Crystal record: Cs2PbClI4Br (I4mm)

Cs2PbClI4Br was built from Cs2GeClBr5 (I4mm) by replacing Ge by Pb, then replacing 80% of the Br by I in an ordered pattern.

Method
We optimised the atoms and lattice with plane-wave r2SCAN, keeping the symmetry. For comparison we relaxed it with PBEsol, the machine-learned potential PET-OMat-S and the hybrid HSE06.

Computing times, on virtual CPUs of a shared AMD EPYC server
Method | k-points | One run
r2SCAN | 6×6×6 | 2.5 min on 1 CPU
PBEsol | 6×6×6 | 95 s on 1 CPU
HSE06 | 6×6×6 | 67 s on 16 CPUs
PET-OMat-S | n/a | under 1 s on 1 CPU
One run is the wall time to compute the 9-atom cell from scratch, at fixed geometry with those k-points, plus any analysis of its bands, orbitals and charges, which differs between methods.

A machine-learned potential finds that this structure, once disturbed, distorts and gains at least 35 meV per atom. The formation energy's elemental references include the Br2 molecule and the I2 molecule. The density of states is a broadened average over interpolated bands, and can be 20% or more from the value at the Fermi level itself.

Structure
{"space_group": "I4mm (No. 107)", "abc_angstrom": [8.197, 8.197, 11.614], "angles": [90, 90, 90], "sites": [["Cl", "2a", 0, 0, 0.0241], ["Pb", "2a", 0, 0, 0.2495], ["Br", "2a", 0, 0, 0.4896], ["I", "8c", 0.2552, 0.2552, 0.2495], ["Cs", "4b", 0, 0.5, 0.0001]]}

Properties
Property | Method and value
Formation energy (eV/atom) | r2SCAN gives −1.268, PBEsol gives −1.134, PET-OMat-S gives −1.113, HSE06 gives −1.113
Volume per atom (Å³) | r2SCAN gives 43.35, PBEsol gives 40.42, PET-OMat-S gives 45.43, HSE06 gives 45.06
Density of states within 0.4 eV of E_F (states/eV per atom) | r2SCAN gives 0.32, PBEsol gives 0.40

It has no band gap in r2SCAN, and the states at the Fermi level are mainly I p.

Stability
At 0 K, r2SCAN finds a vibration that is very soft or unstable.